Relaxed structures: ZnSnBi2

In ZnSnBi2, every Zn atom was replaced by Mg or Hg. Each began in the structure of ZnSnBi2, and the atoms and the lattice relaxed within its symmetry.

ZnSnBi2 (I-42d), relaxed in r2SCAN+rVV10:
{"group": "I-42d", "cell": {"a": 6.463, "c": 13.049}, "sites": [["Bi", "8d", 0.2217, 0.75, 0.125], ["Sn", "4b", 0, 0, 0.5], ["Zn", "4a", 0, 0, 0]]}

MgSnBi2 (I-42d), relaxed in r2SCAN+rVV10:
{"group": "I-42d", "cell": {"a": 6.698, "c": 13.237}, "sites": [["Bi", "8d", 0.2452, 0.75, 0.125], ["Mg", "4a", 0, 0, 0], ["Sn", "4b", 0, 0, 0.5]]}
